Relaxed structures: InGaSb2

In InGaSb2, a fraction x of the Sb atoms was replaced by P. Every composition used one cell of 8 atoms with 4 of these sites, and the atoms and the lattice relaxed.

InGaSbP (I212121), relaxed in PBEsol (VASP):
{"group": "I2_12_12_1", "cell": {"a": 5.964, "b": 5.987, "c": 11.937}, "sites": [["Ga", "4b", 0.25, 0.4632, 0.5], ["In", "4a", 0.2142, 0, 0.25], ["P", "4c", 0, 0.25, 0.3855], ["Sb", "4c", 0, 0.25, 0.884]]}
